Relaxed structures: Au6In4SnBi

Biaxial strain was applied to Au6In4SnBi in the (010) plane. Positive strain is tensile. Indices refer to the conventional cell of the ordered crystal (C2/m). The atoms and the rest of the lattice relaxed, so that the only stress is the imposed one.

Au6In4SnBi (C2/m), -1.2% biaxial strain in the (010) plane, relaxed in PBE:
{"group": "C2/m", "cell": {"a": 14.539, "b": 5.094, "c": 9.421, "beta": 127.08}, "sites": [["Au", "4i", 0.0057, 0.5, 0.3429], ["Au", "4i", 0.0078, 0, 0.8245], ["Au", "4i", 0.2444, 0, 0.7414], ["Bi", "2b", 0, 0.5, 0], ["In", "4i", 0.2383, 0, 0.4027], ["In", "4i", 0.2411, 0.5, 0.9043], ["Sn", "2c", 0, 0, 0.5]]}

Au6In4SnBi (C2/m), -2.4% biaxial strain in the (010) plane, relaxed in PBE:
{"group": "C2/m", "cell": {"a": 14.362, "b": 5.181, "c": 9.306, "beta": 127.08}, "sites": [["Au", "4i", 0.0059, 0.5, 0.3434], ["Au", "4i", 0.0076, 0, 0.8263], ["Au", "4i", 0.2442, 0, 0.7417], ["Bi", "2b", 0, 0.5, 0], ["In", "4i", 0.2394, 0, 0.4046], ["In", "4i", 0.2414, 0.5, 0.9062], ["Sn", "2c", 0, 0, 0.5]]}

Au6In4SnBi (C2/m), -3.6% biaxial strain in the (010) plane, relaxed in PBE:
{"group": "C2/m", "cell": {"a": 14.186, "b": 5.328, "c": 9.192, "beta": 127.08}, "sites": [["Au", "4i", 0.0055, 0.5, 0.3441], ["Au", "4i", 0.0067, 0, 0.8307], ["Au", "4i", 0.2439, 0, 0.7425], ["Bi", "2b", 0, 0.5, 0], ["In", "4i", 0.2412, 0, 0.4083], ["In", "4i", 0.2424, 0.5, 0.9092], ["Sn", "2c", 0, 0, 0.5]]}

Au6In4SnBi (C2/m), -3.6% biaxial strain in the (010) plane, other dimensions held, relaxed in PBE (doubtful: a control may not isolate what it is meant to, or may not be quite as described):
{"group": "C2/m", "cell": {"a": 14.186, "b": 5.03, "c": 9.192, "beta": 127.08}, "sites": [["Au", "4i", 0.0731, 0.5, 0.4132], ["Au", "4i", 0.0773, 0, 0.8852], ["Au", "4i", 0.2431, 0, 0.7098], ["Bi", "2b", 0, 0.5, 0], ["In", "4i", 0.1707, 0, 0.3295], ["In", "4i", 0.1775, 0.5, 0.8413], ["Sn", "2c", 0, 0, 0.5]]}
